Sr2Mg2ZnGa3Si4 (Cm)

This crystal was built from SrMgZn2Si2 (P-3m1) by replacing 75% of the Zn by Cu in an ordered pattern, then replacing Cu by Ga.

r2SCAN: meta-GGA DFT, gave the structure
PBEsol: plane-wave DFT, relaxed for itself
PET-OMat-S: machine-learned potential, relaxed for itself

Computing times, on virtual CPUs of a shared AMD EPYC server
Method | k-points | One run
r2SCAN | 7×5×7 | 2.7 min on 1 CPU
PBEsol | 7×5×7 | 1.8 min on 1 CPU
r2SCAN (second run) | 7×5×7 | 2.9 min on 1 CPU
HSE06 | 7×5×7 | 97 s on 8 CPUs
PET-OMat-S | n/a | under 1 s on 1 CPU
One run is the wall time to compute the 12-atom cell from scratch, at fixed geometry with those k-points, plus any analysis of its bands, orbitals and charges, which differs between methods.

r2SCAN: This metal's shear constants change too much with the k-mesh or smearing to give. The density of states is a broadened average over interpolated bands, and can be 20% or more from the value at the Fermi level itself.

Monoclinic, Cm (No. 8), with a = 16.104 Å, b = 4.532 Å, c = 7.592 Å, β = 117.7°
Mg 2a (0.2519, 0, 0.246), 2a (0.7513, 0, 0.759)
Si 2a (0.3537, 0, 0.023), 2a (0.8545, 0, 0.521), 2a (0.6416, 0, 0.974), 2a (0.1455, 0, 0.477)
Ga 2a (0.1660, 0, 0.833), 2a (0.6704, 0, 0.335), 2a (0.3306, 0, 0.665)
Zn 2a (0.8344, 0, 0.169)
Sr 2a (0.9998, 0, 0.000), 2a (0.5005, 0, 0.500)

Formation energy (eV/atom): r2SCAN gives −0.247, PBEsol gives −0.272, PET-OMat-S gives −0.219
Volume per atom (Å³): r2SCAN gives 20.45, PBEsol gives 19.83, PET-OMat-S gives 20.60
Bulk modulus (GPa): r2SCAN gives 54, PBEsol gives 54, PET-OMat-S gives 50
Density of states within 0.4 eV of E_F (states/eV per atom): r2SCAN gives 0.21, PBEsol gives 0.26
Highest phonon at Γ (cm⁻¹): PBEsol gives 284, PET-OMat-S gives 260

It has no band gap in r2SCAN. It has none in HSE06 either.

At 0 K, PBEsol finds no imaginary vibration at the zone centre.